Trigonal In2Ga6TeSe7 from first principles

The starting structure is that of GaSe (P6_3mc), with 1/4 of the Ga replaced by In and 1/8 of the Se replaced by Te in one ordered arrangement.

Structure relaxed by PBE+D3(BJ) in the program GPAW. Relaxed separately: the machine-learned potential MACE-MPA-0+D3(BJ).

Computing times, on virtual CPUs of a shared server
Method | k-points | One run
PBE+D3(BJ) (GPAW) | 8×8×1 | 3.9 min on 6 CPUs
r2SCAN+D3(BJ) (VASP) | 8×8×1 | not given
MACE-MPA-0+D3(BJ) | n/a | under 1 s on 1 CPU
One run is the wall time to compute the 16-atom cell from scratch, at fixed geometry with those k-points, plus any analysis of its bands, orbitals and charges, which differs between methods.

Property | Method and value
Formation energy (eV/atom) | PBE+D3(BJ) gives −0.494, MACE-MPA-0+D3(BJ) gives −0.523
Bulk modulus (GPa) | MACE-MPA-0+D3(BJ) gives 31

At 0 K, MACE-MPA-0+D3(BJ) finds no imaginary vibration in a supercell of 64 atoms.

data_In2Ga6TeSe7
_symmetry_space_group_name_H-M 'P3m1'
_symmetry_Int_Tables_number 156
_cell_length_a 3.875
_cell_length_b 3.875
_cell_length_c 32.415
_cell_angle_alpha 90
_cell_angle_beta 90
_cell_angle_gamma 120
loop_
_atom_site_label
_atom_site_fract_x
_atom_site_fract_y
_atom_site_fract_z
Ga1 0.3333 0.6667 0.2129
Ga2 0 0 0.5312
Ga3 0 0 0.0477
Ga4 0.3333 0.6667 0.2887
Ga5 0.6667 0.3333 0.7942
Ga6 0 0 0.4557
Se1 0 0 0.6712
Se2 0.6667 0.3333 0.9247
Se3 0.6667 0.3333 0.083
Se4 0 0 0.3237
Se5 0 0 0.1778
Se6 0 0 0.8295
Se7 0.3333 0.6667 0.4205
In1 0.6667 0.3333 0.7135
In2 0 0 0.967
Te1 0.3333 0.6667 0.5735